Relaxed structures: ScOsGe

Films of ScOsGe with (10-10) faces were cut to different thicknesses. Each has the bulk's composition, and bare surfaces. The in-plane lattice was held at the bulk's, and all atoms relaxed.

The (10-10) surface of ScOsGe (P-62m), 6.0 Å film, relaxed in r2SCAN:
9
Lattice="3.4374 0 0 0 6.9679 0 0 0 17.8146" pbc="T T F"
Sc 0 4.796 6.604
Ge 1.719 0.129 6.669
Os 1.719 2.553 7.424
Sc 0 0.674 8.907
Ge 0 3.455 8.907
Os 1.719 5.304 8.907
Os 1.719 2.553 10.391
Ge 1.719 0.129 11.146
Sc 0 4.796 11.21

The (10-10) surface of ScOsGe (P-62m), 6.0 Å film, relaxed in PBEsol:
9
Lattice="3.4299 0 0 0 6.9172 0 0 0 17.8146" pbc="T T F"
Sc 0 4.743 6.607
Ge 1.715 0.119 6.692
Os 1.715 2.538 7.429
Sc 0 0.683 8.907
Ge 0 3.447 8.907
Os 1.715 5.279 8.907
Os 1.715 2.538 10.386
Ge 1.715 0.119 11.122
Sc 0 4.743 11.207

The (10-10) surface of ScOsGe (P-62m), 12.0 Å film, relaxed in r2SCAN:
18
Lattice="3.4374 0 0 0 6.9679 0 0 0 23.8053" pbc="T T F"
Ge 1.719 0.117 6.638
Sc 0 4.794 6.58
Os 1.719 2.552 7.43
Sc 0 0.677 8.834
Ge 0 3.464 8.914
Os 1.719 5.281 8.86
Os 1.719 2.597 10.467
Ge 1.719 0.012 10.876
Sc 0 4.893 11.297
Sc 0 1.41 12.508
Ge 1.719 3.496 12.929
Os 1.719 6.081 13.338
Os 1.719 1.797 14.945
Ge 0 6.948 14.892
Sc 0 4.161 14.971
Os 1.719 6.036 16.376
Sc 0 1.31 17.225
Ge 1.719 3.601 17.168

The (10-10) surface of ScOsGe (P-62m), 12.0 Å film, relaxed in PBEsol:
18
Lattice="3.4299 0 0 0 6.9172 0 0 0 23.8053" pbc="T T F"
Sc 0 4.738 6.609
Ge 1.715 0.106 6.687
Os 1.715 2.533 7.463
Sc 0 0.678 8.859
Ge 0 3.449 8.943
Os 1.715 5.25 8.876
Os 1.715 2.578 10.481
Ge 1.715 0.013 10.882
Sc 0 4.864 11.305
Sc 0 1.406 12.5
Ge 1.715 3.471 12.924
Os 1.715 6.037 13.324
Os 1.715 1.792 14.929
Sc 0 4.137 14.946
Ge 0 6.908 14.862
Os 1.715 5.992 16.343
Ge 1.715 3.565 17.118
Sc 0 1.28 17.197

The (10-10) surface of ScOsGe (P-62m), 18.0 Å film, relaxed in r2SCAN:
27
Lattice="3.4374 0 0 0 6.9679 0 0 0 29.7961" pbc="T T F"
Ge 1.719 0.107 6.615
Sc 0 4.785 6.554
Os 1.719 2.55 7.407
Sc 0 0.669 8.803
Os 1.719 5.274 8.844
Ge 0 3.458 8.888
Os 1.719 2.595 10.44
Ge 1.719 0.012 10.854
Sc 0 4.892 11.268
Sc 0 1.404 12.476
Ge 1.719 3.494 12.886
Os 1.719 6.088 13.353
Ge 0 0.011 14.898
Os 1.719 1.793 14.898
Sc 0 4.188 14.898
Os 1.719 6.088 16.443
Ge 1.719 3.494 16.91
Sc 0 1.404 17.32
Sc 0 4.892 18.528
Ge 1.719 0.012 18.942
Os 1.719 2.595 19.356
Ge 0 3.458 20.908
Sc 0 0.669 20.993
Os 1.719 5.274 20.952
Os 1.719 2.55 22.389
Ge 1.719 0.107 23.181
Sc 0 4.785 23.243

The (10-10) surface of ScOsGe (P-62m), 18.0 Å film, relaxed in PBEsol:
27
Lattice="3.4299 0 0 0 6.9172 0 0 0 29.7961" pbc="T T F"
Sc 0 4.73 6.607
Ge 1.715 0.096 6.688
Os 1.715 2.529 7.464
Sc 0 0.67 8.855
Ge 0 3.443 8.941
Os 1.715 5.243 8.882
Os 1.715 2.575 10.476
Ge 1.715 0.011 10.884
Sc 0 4.864 11.302
Sc 0 1.397 12.491
Ge 1.715 3.47 12.902
Os 1.715 6.043 13.362
Ge 0 0.011 14.898
Os 1.715 1.783 14.898
Sc 0 4.154 14.898
Os 1.715 6.043 16.434
Ge 1.715 3.47 16.894
Sc 0 1.397 17.305
Sc 0 4.864 18.494
Ge 1.715 0.011 18.912
Os 1.715 2.575 19.32
Sc 0 0.67 20.941
Ge 0 3.443 20.855
Os 1.715 5.243 20.915
Os 1.715 2.529 22.332
Ge 1.715 0.096 23.109
Sc 0 4.73 23.19
